Zr2MoRu (Fm-3m)

Zr2MoRu was derived from Zr2MoRh (Fm-3m) by replacing Rh by Ru.

The geometry is from r2SCAN (500 eV cutoff) under symmetry constraints. Values from the hybrid HSE06 and PBEsol follow a separate relaxation.

Computing times, on virtual CPUs of a shared Intel Xeon server
Method | k-points | One run
r2SCAN | 10×10×10 | 36 s on 1 CPU
PBEsol | 10×10×10 | 78 s on 1 CPU
r2SCAN+rVV10+SOC | 10×10×10 | 87 s on 1 CPU
HSE06 | 8×8×8 | 77 s on 4 CPUs
One run is the wall time to compute the 4-atom cell from scratch, at fixed geometry with those k-points, plus any analysis of its bands, orbitals and charges, which differs between methods.

The plasma energy is the unscreened one, from the bands' slopes on the Fermi surface, which was sampled on a fine grid of its own, and not on the k-mesh. It is not the plasmon's energy, which is shifted by transitions between bands. Among metals that have been measured, Drude fits to optical data mostly come within 10% of such values for simple and noble metals. They are up to about 40% lower for transition metals and their compounds, and lower still for strongly correlated ones. The resistivity is only the part that phonons cause in a perfect, ordered crystal, by the Boltzmann equation with harmonic phonons and no thermal expansion. In tests, half of 74 compounds measured 1.1 to 2 times r2SCAN's value, or 1.2 to 2.1 times PBEsol's, in part from their defects. A quarter measured more, carbides often several times as much, and a few about a third less than was computed. HSE06 tends to make a metal's bands too wide and its moments too large, so a GGA is often nearer to measurement.

The crystal is cubic, Fm-3m (No. 225), with a = 6.582 Å. Its sites are Zr 8c (1/4, 1/4, 1/4); Mo 4a (0, 0, 0); Ru 4b (0, 0, 1/2).

Property | r2SCAN | HSE06 | PBEsol
Formation energy (eV/atom) | −0.290 | −0.322 | −0.272
Volume per atom (Å³) | 17.82 | 17.57 | 17.34
Resistivity from phonons at 300 K (mean over directions), in μΩ cm | 12.6 | n/a | 11.3
Drude plasma energy (mean over directions), in eV | 6.83 | n/a | 6.91

It has no band gap in r2SCAN, and the states at the Fermi level are mainly Mo d, Zr d and Ru d. It has none in HSE06 either.

At 0 K, r2SCAN finds no imaginary vibration in a supercell of 256 atoms.